Relaxed structures: MnFePtNi

Biaxial strain was applied to MnFePtNi in the (001) plane. Positive strain is tensile. Indices refer to the conventional cell of the ordered crystal (Pmmm). On the tetragonal axes of the simpler crystal in which Mn and Fe aren't told apart, (001) is of the type {001}. The atoms and the rest of the lattice relaxed, so that the only stress is the imposed one.

MnFePtNi (Pmmm), spin-polarized, relaxed in LDA (VASP):
{"group": "Pmmm", "cell": {"a": 3.585, "b": 3.594, "c": 3.653}, "sites": [["Fe", "1e", 0, 0.5, 0], ["Mn", "1b", 0.5, 0, 0], ["Ni", "1c", 0, 0, 0.5], ["Pt", "1h", 0.5, 0.5, 0.5]]}

MnFePtNi (Pmmm), -2.4% biaxial strain in the (001) plane, spin-polarized, relaxed in LDA (VASP):
{"group": "Pmmm", "cell": {"a": 3.499, "b": 3.508, "c": 3.738}, "sites": [["Fe", "1e", 0, 0.5, 0], ["Mn", "1b", 0.5, 0, 0], ["Ni", "1c", 0, 0, 0.5], ["Pt", "1h", 0.5, 0.5, 0.5]]}

MnFePtNi (Pmmm), -1.2% biaxial strain in the (001) plane, spin-polarized, relaxed in LDA (VASP):
{"group": "Pmmm", "cell": {"a": 3.542, "b": 3.551, "c": 3.696}, "sites": [["Fe", "1g", 0, 0.5, 0.5], ["Mn", "1d", 0.5, 0, 0.5], ["Ni", "1a", 0, 0, 0], ["Pt", "1f", 0.5, 0.5, 0]]}

MnFePtNi (Pmmm), +1.2% biaxial strain in the (001) plane, spin-polarized, relaxed in LDA (VASP):
{"group": "Pmmm", "cell": {"a": 3.61, "b": 3.628, "c": 3.638}, "sites": [["Fe", "1d", 0.5, 0, 0.5], ["Mn", "1f", 0.5, 0.5, 0], ["Ni", "1a", 0, 0, 0], ["Pt", "1g", 0, 0.5, 0.5]]}

MnFePtNi (Pmmm), +2.4% biaxial strain in the (001) plane, spin-polarized, relaxed in LDA (VASP):
{"group": "Pmmm", "cell": {"a": 3.671, "b": 3.681, "c": 7.134}, "sites": [["Fe", "1e", 0, 0.5, 0], ["Fe", "1g", 0, 0.5, 0.5], ["Mn", "1b", 0.5, 0, 0], ["Mn", "1d", 0.5, 0, 0.5], ["Ni", "2q", 0, 0, 0.2503], ["Pt", "2t", 0.5, 0.5, 0.2501]]}

MnFePtNi (Pmmm), +2.4% biaxial strain in the (001) plane, other dimensions held, spin-polarized, relaxed in LDA (VASP):
{"group": "Pmmm", "cell": {"a": 3.653, "b": 3.671, "c": 3.681}, "sites": [["Fe", "1c", 0, 0, 0.5], ["Mn", "1e", 0, 0.5, 0], ["Ni", "1b", 0.5, 0, 0], ["Pt", "1h", 0.5, 0.5, 0.5]]}
